Relaxed structures: Sn2Si5C4Ge3

Hydrostatic pressure was applied to Sn2Si5C4Ge3. The atoms and the lattice relaxed at each pressure.

Sn2Si5C4Ge3 (R3m), unstable to distortion according to a learned potential, relaxed in rev-vdW-DF2 (VASP):
{"group": "R3m", "cell": {"a": 3.211, "c": 78.539}, "sites": [["C", "3a", 0, 0, 0.1475], ["C", "3a", 0, 0, 0.2909], ["C", "3a", 0, 0, 0.8457], ["C", "3a", 0, 0, 0.9979], ["Ge", "3a", 0, 0, 0.4426], ["Ge", "3a", 0, 0, 0.5847], ["Ge", "3a", 0, 0, 0.7085], ["Si", "3a", 0, 0, 0.0209], ["Si", "3a", 0, 0, 0.1725], ["Si", "3a", 0, 0, 0.4738], ["Si", "3a", 0, 0, 0.6164], ["Si", "3a", 0, 0, 0.7544], ["Sn", "3a", 0, 0, 0.3189], ["Sn", "3a", 0, 0, 0.8753]]}

Sn2Si5C4Ge3 (R3m), at 0.5 GPa, relaxed in r2SCAN+rVV10 (VASP):
{"group": "R3m", "cell": {"a": 3.19, "c": 78.023}, "sites": [["C", "3a", 0, 0, 0.1474], ["C", "3a", 0, 0, 0.291], ["C", "3a", 0, 0, 0.8457], ["C", "3a", 0, 0, 0.9979], ["Ge", "3a", 0, 0, 0.4426], ["Ge", "3a", 0, 0, 0.5848], ["Ge", "3a", 0, 0, 0.7082], ["Si", "3a", 0, 0, 0.0209], ["Si", "3a", 0, 0, 0.1724], ["Si", "3a", 0, 0, 0.4737], ["Si", "3a", 0, 0, 0.6164], ["Si", "3a", 0, 0, 0.7547], ["Sn", "3a", 0, 0, 0.3189], ["Sn", "3a", 0, 0, 0.8752]]}

Sn2Si5C4Ge3 (R3m), at 0.5 GPa, relaxed in rev-vdW-DF2 (VASP):
{"group": "R3m", "cell": {"a": 3.205, "c": 78.123}, "sites": [["C", "3a", 0, 0, 0.0019], ["C", "3a", 0, 0, 0.1542], ["C", "3a", 0, 0, 0.7091], ["C", "3a", 0, 0, 0.8526], ["Ge", "3a", 0, 0, 0.2911], ["Ge", "3a", 0, 0, 0.4155], ["Ge", "3a", 0, 0, 0.5577], ["Si", "3a", 0, 0, 0.246], ["Si", "3a", 0, 0, 0.3837], ["Si", "3a", 0, 0, 0.5263], ["Si", "3a", 0, 0, 0.8275], ["Si", "3a", 0, 0, 0.9788], ["Sn", "3a", 0, 0, 0.1246], ["Sn", "3a", 0, 0, 0.681]]}

Sn2Si5C4Ge3 (R3m), at 1 GPa, relaxed in r2SCAN+rVV10 (VASP):
{"group": "R3m", "cell": {"a": 3.185, "c": 77.631}, "sites": [["C", "3a", 0, 0, 0.0019], ["C", "3a", 0, 0, 0.1543], ["C", "3a", 0, 0, 0.709], ["C", "3a", 0, 0, 0.8527], ["Ge", "3a", 0, 0, 0.2913], ["Ge", "3a", 0, 0, 0.4153], ["Ge", "3a", 0, 0, 0.5577], ["Si", "3a", 0, 0, 0.2457], ["Si", "3a", 0, 0, 0.3836], ["Si", "3a", 0, 0, 0.5264], ["Si", "3a", 0, 0, 0.8276], ["Si", "3a", 0, 0, 0.9788], ["Sn", "3a", 0, 0, 0.1247], ["Sn", "3a", 0, 0, 0.681]]}

Sn2Si5C4Ge3 (R3m), at 1 GPa, relaxed in rev-vdW-DF2 (VASP):
{"group": "R3m", "cell": {"a": 3.199, "c": 77.736}, "sites": [["C", "3a", 0, 0, 0.1473], ["C", "3a", 0, 0, 0.2909], ["C", "3a", 0, 0, 0.8458], ["C", "3a", 0, 0, 0.9982], ["Ge", "3a", 0, 0, 0.4421], ["Ge", "3a", 0, 0, 0.5843], ["Ge", "3a", 0, 0, 0.7093], ["Si", "3a", 0, 0, 0.0215], ["Si", "3a", 0, 0, 0.1725], ["Si", "3a", 0, 0, 0.4736], ["Si", "3a", 0, 0, 0.6162], ["Si", "3a", 0, 0, 0.7536], ["Sn", "3a", 0, 0, 0.319], ["Sn", "3a", 0, 0, 0.8756]]}

Sn2Si5C4Ge3 (R3m), at 1.5 GPa, relaxed in r2SCAN+rVV10 (VASP):
{"group": "R3m", "cell": {"a": 3.18, "c": 77.293}, "sites": [["C", "3a", 0, 0, 0.0018], ["C", "3a", 0, 0, 0.1542], ["C", "3a", 0, 0, 0.709], ["C", "3a", 0, 0, 0.8528], ["Ge", "3a", 0, 0, 0.291], ["Ge", "3a", 0, 0, 0.4155], ["Ge", "3a", 0, 0, 0.5579], ["Si", "3a", 0, 0, 0.246], ["Si", "3a", 0, 0, 0.3837], ["Si", "3a", 0, 0, 0.5265], ["Si", "3a", 0, 0, 0.8276], ["Si", "3a", 0, 0, 0.9785], ["Sn", "3a", 0, 0, 0.1245], ["Sn", "3a", 0, 0, 0.6809]]}

Sn2Si5C4Ge3 (R3m), at 1.5 GPa, relaxed in rev-vdW-DF2 (VASP):
{"group": "R3m", "cell": {"a": 3.194, "c": 77.375}, "sites": [["C", "3a", 0, 0, 0.0017], ["C", "3a", 0, 0, 0.1541], ["C", "3a", 0, 0, 0.7092], ["C", "3a", 0, 0, 0.8527], ["Ge", "3a", 0, 0, 0.2904], ["Ge", "3a", 0, 0, 0.4159], ["Ge", "3a", 0, 0, 0.5581], ["Si", "3a", 0, 0, 0.2466], ["Si", "3a", 0, 0, 0.3839], ["Si", "3a", 0, 0, 0.5265], ["Si", "3a", 0, 0, 0.8274], ["Si", "3a", 0, 0, 0.9783], ["Sn", "3a", 0, 0, 0.1242], ["Sn", "3a", 0, 0, 0.681]]}
